MgZrSc5Sn (Amm2)

This crystal was built from MgZr6Sn (P-6m2) by replacing 83.3% of the Zr by Sc in an ordered pattern.

We optimised the atoms and lattice with plane-wave r2SCAN, keeping the symmetry. For comparison we relaxed it with the hybrid HSE06 and PBEsol.

Computing times, on virtual CPUs of a shared AMD EPYC server
Method | k-points | One run
r2SCAN | 7×7×8 | 2.4 min on 1 CPU
PBEsol | 7×7×8 | 94 s on 1 CPU
HISS | 6×6×7 | 1.8 min on 6 CPUs
HSE06 | 6×6×7 | 1.7 min on 6 CPUs
One run is the wall time to compute the 8-atom cell from scratch, at fixed geometry with those k-points, plus any analysis of its bands, orbitals and charges, which differs between methods.

HSE06 tends to make a metal's bands too wide and its moments too large, so a GGA is often nearer to measurement. The density of states is a broadened average over interpolated bands, and can be 20% or more from the value at the Fermi level itself.

Property | Method and value
Formation energy (eV/atom) | r2SCAN gives −0.221, HSE06 gives −0.212, PBEsol gives −0.220
Volume per atom (Å³) | r2SCAN gives 23.19, HSE06 gives 23.37, PBEsol gives 22.30
Bulk modulus (GPa) | r2SCAN gives 65, PBEsol gives 67
Density of states within 0.4 eV of E_F (states/eV per atom) | r2SCAN gives 1.28, HSE06 gives 1.00, PBEsol gives 1.36
Shear modulus (GPa) | r2SCAN gives 37, PBEsol gives 38

It has no band gap in r2SCAN, and the states at the Fermi level are mainly Sc d. It has none in HISS or HSE06 either.

At 0 K, PBEsol finds no imaginary vibration at the zone centre. Its r2SCAN energy of mixing from MgZr6Sn and MgSc6Sn in the P-6m2 structure is +14 meV/atom.

The crystal is orthorhombic (Amm2). Its primitive cell in JSON:
{"lattice_angstrom": [[6.4307, 0.0, 0.0], [-3.2153, 5.5526, 0.0], [0.0, 0.0, 5.1958]], "species": ["Mg", "Sc", "Sc", "Sc", "Sc", "Sc", "Zr", "Sn"], "fractional": [[0.0013, 0.0027, 0.0], [0.4985, 0.5081, 0.0], [0.0096, 0.5081, 0.0], [0.8236, 0.1578, 0.5], [0.3342, 0.1578, 0.5], [0.835, 0.6699, 0.5], [0.4999, 0.9998, 0.0], [0.3312, 0.6625, 0.5]]}